Relaxed structures: MnZn

One point defect at a time was put into MnZn: Mn vacancy; Zn-on-Mn antisite; Zn vacancy. The perfect cell has 32 atoms. Its lattice was held, and the atoms relaxed.

A neutral Zn vacancy in MnZn (Pm-3m), 32-atom cell, spin-polarized, relaxed in PBEsol (Quantum ESPRESSO):
{"group": "Fm-3m", "cell": {"a": 11.745}, "sites": [["Mn", "32f", 0.1204, 0.1204, 0.1204], ["Mn", "32f", 0.1251, 0.1251, 0.3749], ["Zn", "4b", 0, 0, 0.5], ["Zn", "8c", 0.25, 0.25, 0.25], ["Zn", "24d", 0, 0.25, 0.25], ["Zn", "24e", 0, 0, 0.2508]]}
